Computed properties of PtIrGeSi (P4mm)

This crystal was built from PtNiGeSi (Pmm2; itself made from NiSi by substitution) by replacing Ni by Ir.

How was it computed?
Structure relaxed by PBEsol in the program VASP. Also run on that structure: r2SCAN (GPAW). Relaxed separately: the machine-learned potential PET-OMat-S.

Computing times, on virtual CPUs of a shared server
Method | k-points | One run
PBEsol (VASP) | 10×10×7 | not given
r2SCAN (GPAW) | 10×10×7 | 3.1 min on 2 CPUs
PET-OMat-S | n/a | under 1 s on 1 CPU
One run is the wall time to compute the 4-atom cell from scratch, at fixed geometry with those k-points, plus any analysis of its bands, orbitals and charges, which differs between methods.

A machine-learned potential finds that this structure, once disturbed, distorts and gains at least 12 meV per atom. The density of states is a broadened average over interpolated bands, and can be 20% or more from the value at the Fermi level itself. The Fermi velocity is from interpolated bands, which at times puts it 10 to 20% too low.

What does the calculation predict?
Property | Method and value
Formation energy (eV/atom) | PBEsol gives −0.447, PET-OMat-S gives −0.404
Volume per atom (Å³) | PBEsol gives 14.65, PET-OMat-S gives 15.17
Bulk modulus (GPa) | PET-OMat-S gives 183
Density of states at E_F (states/eV per atom) | PBEsol gives 0.39, r2SCAN gives 0.35
Mean Fermi velocity (10⁵ m/s) | PBEsol gives 5.2, r2SCAN gives 5.7

It has no band gap in PBEsol.

What is known of its stability?
At 0 K, PET-OMat-S finds it unstable, with imaginary vibration in a supercell of 32 atoms (down to 68i cm⁻¹).

Where are the atoms?
The crystal is tetragonal, P4mm (No. 99), with a = 3.402 Å, c = 5.061 Å. Its sites are Si 1b (1/2, 1/2, 0.830); Ir 1a (0, 0, 0.681); Ge 1a (0, 0, 0.164); Pt 1b (1/2, 1/2, 0.325).